Relaxed structures: Eu3HgSTe3

Biaxial strain was applied to Eu3HgSTe3 in the (11-20) plane. Positive strain is tensile. The atoms and the rest of the lattice relaxed, so that the only stress is the imposed one.

Eu3HgSTe3 (R3m), spin-polarized, relaxed in r2SCAN:
{"group": "R3m", "cell": {"a": 4.456, "c": 43.806}, "sites": [["Eu", "3a", 0, 0, 0.1314], ["Eu", "3a", 0, 0, 0.3743], ["Eu", "3a", 0, 0, 0.8714], ["Hg", "3a", 0, 0, 0.6229], ["S", "3a", 0, 0, 0.5007], ["Te", "3a", 0, 0, 0.2493], ["Te", "3a", 0, 0, 0.7531], ["Te", "3a", 0, 0, 0.9969]]}

Eu3HgSTe3 (R3m), +1% biaxial strain in the (11-20) plane, spin-polarized, relaxed in PBEsol:
{"group": "Cm", "cell": {"a": 7.586, "b": 4.294, "c": 14.763, "beta": 99.86}, "sites": [["Eu", "2a", 0.1303, 0, 0.395], ["Eu", "2a", 0.3678, 0.5, 0.6108], ["Eu", "2a", 0.3792, 0, 0.1256], ["Hg", "2a", 0.1225, 0.5, 0.8682], ["S", "2a", 0.498, 0, 0.5013], ["Te", "2a", 0.005, 0, 0.9922], ["Te", "2a", 0.2422, 0, 0.7463], ["Te", "2a", 0.255, 0.5, 0.2606]]}

Eu3HgSTe3 (R3m), +1% biaxial strain in the (11-20) plane, spin-polarized, relaxed in r2SCAN:
{"group": "Cm", "cell": {"a": 7.795, "b": 4.404, "c": 14.975, "beta": 99.99}, "sites": [["Eu", "2a", 0.1296, 0, 0.3939], ["Eu", "2a", 0.3662, 0.5, 0.6144], ["Eu", "2a", 0.3817, 0, 0.1231], ["Hg", "2a", 0.1221, 0.5, 0.8687], ["S", "2a", 0.4964, 0, 0.5019], ["Te", "2a", 0.01, 0, 0.9911], ["Te", "2a", 0.2378, 0, 0.7477], ["Te", "2a", 0.2562, 0.5, 0.2593]]}

Eu3HgSTe3 (R3m), +2% biaxial strain in the (11-20) plane, spin-polarized, relaxed in PBEsol:
{"group": "Cm", "cell": {"a": 7.661, "b": 4.258, "c": 14.909, "beta": 99.86}, "sites": [["Eu", "2a", 0.1289, 0, 0.3948], ["Eu", "2a", 0.366, 0.5, 0.6109], ["Eu", "2a", 0.3826, 0, 0.1256], ["Hg", "2a", 0.1221, 0.5, 0.8682], ["S", "2a", 0.4957, 0, 0.5011], ["Te", "2a", 0.012, 0, 0.9928], ["Te", "2a", 0.2365, 0, 0.7459], ["Te", "2a", 0.2563, 0.5, 0.2606]]}

Eu3HgSTe3 (R3m), +2% biaxial strain in the (11-20) plane, spin-polarized, relaxed in r2SCAN:
{"group": "Cm", "cell": {"a": 7.872, "b": 4.367, "c": 15.124, "beta": 99.99}, "sites": [["Eu", "2a", 0.128, 0, 0.3936], ["Eu", "2a", 0.3638, 0.5, 0.6144], ["Eu", "2a", 0.386, 0, 0.1233], ["Hg", "2a", 0.1213, 0.5, 0.8686], ["S", "2a", 0.4937, 0, 0.5017], ["Te", "2a", 0.0182, 0, 0.9918], ["Te", "2a", 0.2313, 0, 0.7473], ["Te", "2a", 0.2577, 0.5, 0.2594]]}

Eu3HgSTe3 (R3m), +3% biaxial strain in the (11-20) plane, spin-polarized, relaxed in PBEsol:
{"group": "Cm", "cell": {"a": 7.736, "b": 4.226, "c": 15.055, "beta": 99.86}, "sites": [["Eu", "2a", 0.1275, 0, 0.3946], ["Eu", "2a", 0.3647, 0.5, 0.6111], ["Eu", "2a", 0.3857, 0, 0.1258], ["Hg", "2a", 0.1214, 0.5, 0.8681], ["S", "2a", 0.4936, 0, 0.5008], ["Te", "2a", 0.0187, 0, 0.9937], ["Te", "2a", 0.2311, 0, 0.7453], ["Te", "2a", 0.2573, 0.5, 0.2607]]}

Eu3HgSTe3 (R3m), +3% biaxial strain in the (11-20) plane, spin-polarized, relaxed in r2SCAN:
{"group": "Cm", "cell": {"a": 7.949, "b": 4.337, "c": 15.272, "beta": 99.99}, "sites": [["Eu", "2a", 0.1265, 0, 0.3934], ["Eu", "2a", 0.3625, 0.5, 0.6144], ["Eu", "2a", 0.3891, 0, 0.1235], ["Hg", "2a", 0.1207, 0.5, 0.8685], ["S", "2a", 0.4917, 0, 0.5014], ["Te", "2a", 0.0247, 0, 0.9926], ["Te", "2a", 0.2261, 0, 0.7467], ["Te", "2a", 0.2587, 0.5, 0.2594]]}

Eu3HgSTe3 (R3m), +3% biaxial strain in the (11-20) plane, other dimensions held, spin-polarized, relaxed in PBEsol:
{"group": "Cm", "cell": {"a": 7.736, "b": 4.336, "c": 15.055, "beta": 99.86}, "sites": [["Eu", "2a", 0.1289, 0, 0.3945], ["Eu", "2a", 0.366, 0.5, 0.612], ["Eu", "2a", 0.3826, 0, 0.125], ["Hg", "2a", 0.1223, 0.5, 0.8684], ["S", "2a", 0.4954, 0, 0.5007], ["Te", "2a", 0.0123, 0, 0.9935], ["Te", "2a", 0.2361, 0, 0.7454], ["Te", "2a", 0.2564, 0.5, 0.2606]]}
